Relaxed structures: ZnSiN2

Shear strain was applied to ZnSiN2 between [100] and [010]. The strain is the decrease of the right angle between them, in hundredths of a radian. Only the atoms relaxed in the strained cells.

ZnSiN2 (Pna21), relaxed in HSE06 (VASP):
{"group": "Pna2_1", "cell": {"a": 5.24, "b": 6.267, "c": 5.022}, "sites": [["N", "4a", 0.0545, 0.598, 0.3459], ["N", "4a", 0.1087, 0.1528, 0.4063], ["Si", "4a", 0.0721, 0.6252, 0.0006], ["Zn", "4a", 0.0839, 0.1243, 0.9993]]}

ZnSiN2 (Pna21), relaxed in vdW-DF-cx (SIESTA):
{"group": "Pna2_1", "cell": {"a": 5.256, "b": 6.282, "c": 5.05}, "sites": [["N", "4a", 0.0569, 0.6007, 0.3481], ["N", "4a", 0.1062, 0.1504, 0.4031], ["Si", "4a", 0.0729, 0.6249, 0.0006], ["Zn", "4a", 0.0827, 0.1239, 0.0005]]}

ZnSiN2 (Pna21), +1.8% shear strain between [100] and [010], relaxed in HSE06 (VASP):
{"group": "P2_1", "cell": {"a": 5.241, "b": 5.022, "c": 6.268, "beta": 91.03}, "sites": [["N", "2a", 0.054, 0.8455, 0.4033], ["N", "2a", 0.109, 0.9059, 0.8482], ["N", "2a", 0.3916, 0.4068, 0.3462], ["N", "2a", 0.4448, 0.3464, 0.9007], ["Si", "2a", 0.0727, 0.5005, 0.3751], ["Si", "2a", 0.4284, 0.0008, 0.8745], ["Zn", "2a", 0.0829, 0.4992, 0.8766], ["Zn", "2a", 0.415, 0.9994, 0.3747]]}

ZnSiN2 (Pna21), +1.8% shear strain between [100] and [010], relaxed in PBEsol (VASP):
{"group": "P2_1", "cell": {"a": 5.241, "b": 5.029, "c": 6.241, "beta": 91.03}, "sites": [["N", "2a", 0.056, 0.8469, 0.4014], ["N", "2a", 0.1069, 0.9034, 0.8504], ["N", "2a", 0.3937, 0.4042, 0.3484], ["N", "2a", 0.4427, 0.3478, 0.8985], ["Si", "2a", 0.074, 0.5003, 0.3752], ["Si", "2a", 0.4273, 0.0007, 0.8745], ["Zn", "2a", 0.0828, 0.5004, 0.8764], ["Zn", "2a", 0.4148, 0.0007, 0.3744]]}

ZnSiN2 (Pna21), +1.8% shear strain between [100] and [010], relaxed in r2SCAN (VASP):
{"group": "P2_1", "cell": {"a": 5.238, "b": 5.025, "c": 6.256, "beta": 91.03}, "sites": [["N", "2a", 0.0547, 0.8457, 0.4027], ["N", "2a", 0.1082, 0.905, 0.8489], ["N", "2a", 0.3924, 0.4058, 0.3469], ["N", "2a", 0.444, 0.3466, 0.9], ["Si", "2a", 0.0732, 0.5004, 0.3752], ["Si", "2a", 0.428, 0.0008, 0.8746], ["Zn", "2a", 0.0826, 0.5001, 0.8766], ["Zn", "2a", 0.4151, 0, 0.3748]]}

ZnSiN2 (Pna21), +3.6% shear strain between [100] and [010], relaxed in HSE06 (VASP):
{"group": "P2_1", "cell": {"a": 5.241, "b": 5.022, "c": 6.269, "beta": 92.06}, "sites": [["N", "2a", 0.0535, 0.845, 0.4047], ["N", "2a", 0.1093, 0.9054, 0.8492], ["N", "2a", 0.3919, 0.4073, 0.3453], ["N", "2a", 0.444, 0.3468, 0.8994], ["Si", "2a", 0.0733, 0.5003, 0.3755], ["Si", "2a", 0.429, 0.001, 0.8742], ["Zn", "2a", 0.0817, 0.4991, 0.8775], ["Zn", "2a", 0.414, 0.9996, 0.3737]]}

ZnSiN2 (Pna21), +3.6% shear strain between [100] and [010], relaxed in PBEsol (VASP):
{"group": "P2_1", "cell": {"a": 5.241, "b": 5.029, "c": 6.242, "beta": 92.06}, "sites": [["N", "2a", 0.0556, 0.8464, 0.4028], ["N", "2a", 0.1073, 0.9029, 0.8514], ["N", "2a", 0.394, 0.4047, 0.3474], ["N", "2a", 0.4418, 0.3482, 0.8971], ["Si", "2a", 0.0746, 0.5002, 0.3756], ["Si", "2a", 0.4279, 0.0009, 0.8742], ["Zn", "2a", 0.0815, 0.5003, 0.8774], ["Zn", "2a", 0.4136, 0.0009, 0.3733]]}

ZnSiN2 (Pna21), +3.6% shear strain between [100] and [010], relaxed in r2SCAN (VASP):
{"group": "P2_1", "cell": {"a": 5.238, "b": 5.025, "c": 6.257, "beta": 92.06}, "sites": [["N", "2a", 0.0542, 0.8452, 0.4041], ["N", "2a", 0.1086, 0.9046, 0.8499], ["N", "2a", 0.3927, 0.4063, 0.3459], ["N", "2a", 0.4432, 0.347, 0.8987], ["Si", "2a", 0.0738, 0.5002, 0.3756], ["Si", "2a", 0.4286, 0.0009, 0.8743], ["Zn", "2a", 0.0814, 0.5, 0.8774], ["Zn", "2a", 0.4141, 0.0002, 0.3736]]}

ZnSiN2 (Pna21), +5.4% shear strain between [100] and [010], relaxed in HSE06 (VASP):
{"group": "P2_1", "cell": {"a": 5.242, "b": 5.022, "c": 6.27, "beta": 93.09}, "sites": [["N", "2a", 0.0532, 0.8445, 0.4061], ["N", "2a", 0.1096, 0.905, 0.8502], ["N", "2a", 0.3921, 0.4078, 0.3443], ["N", "2a", 0.4431, 0.3472, 0.898], ["Si", "2a", 0.074, 0.5001, 0.3759], ["Si", "2a", 0.4294, 0.0011, 0.8739], ["Zn", "2a", 0.0806, 0.499, 0.8783], ["Zn", "2a", 0.413, 0.9997, 0.3726]]}

ZnSiN2 (Pna21), +5.4% shear strain between [100] and [010], relaxed in PBEsol (VASP):
{"group": "P2_1", "cell": {"a": 5.242, "b": 5.029, "c": 6.243, "beta": 93.09}, "sites": [["N", "2a", 0.0552, 0.8459, 0.4043], ["N", "2a", 0.1077, 0.9025, 0.8524], ["N", "2a", 0.3943, 0.4052, 0.3464], ["N", "2a", 0.4409, 0.3486, 0.8957], ["Si", "2a", 0.0754, 0.5, 0.3761], ["Si", "2a", 0.4285, 0.0011, 0.874], ["Zn", "2a", 0.0801, 0.5001, 0.8783], ["Zn", "2a", 0.4125, 0.0011, 0.3721]]}

ZnSiN2 (Pna21), +5.4% shear strain between [100] and [010], relaxed in r2SCAN (VASP):
{"group": "P2_1", "cell": {"a": 5.24, "b": 5.025, "c": 6.258, "beta": 93.09}, "sites": [["N", "2a", 0.054, 0.8447, 0.4056], ["N", "2a", 0.1089, 0.9041, 0.8509], ["N", "2a", 0.393, 0.4068, 0.3451], ["N", "2a", 0.4421, 0.3474, 0.8974], ["Si", "2a", 0.0745, 0.5, 0.376], ["Si", "2a", 0.4291, 0.0011, 0.874], ["Zn", "2a", 0.08, 0.4999, 0.878], ["Zn", "2a", 0.4131, 0.0005, 0.3722]]}

ZnSiN2 (Pna21), +5.4% shear strain between [100] and [010], relaxed in vdW-DF-cx (SIESTA):
{"group": "P2_1", "cell": {"a": 5.258, "b": 5.05, "c": 6.285, "beta": 93.09}, "sites": [["N", "2a", 0.0555, 0.8466, 0.4038], ["N", "2a", 0.1072, 0.902, 0.8529], ["N", "2a", 0.3946, 0.4042, 0.3461], ["N", "2a", 0.4408, 0.3494, 0.8947], ["Si", "2a", 0.0749, 0.5, 0.376], ["Si", "2a", 0.4288, 0.0011, 0.8744], ["Zn", "2a", 0.0792, 0.5, 0.8789], ["Zn", "2a", 0.4138, 0.001, 0.3732]]}
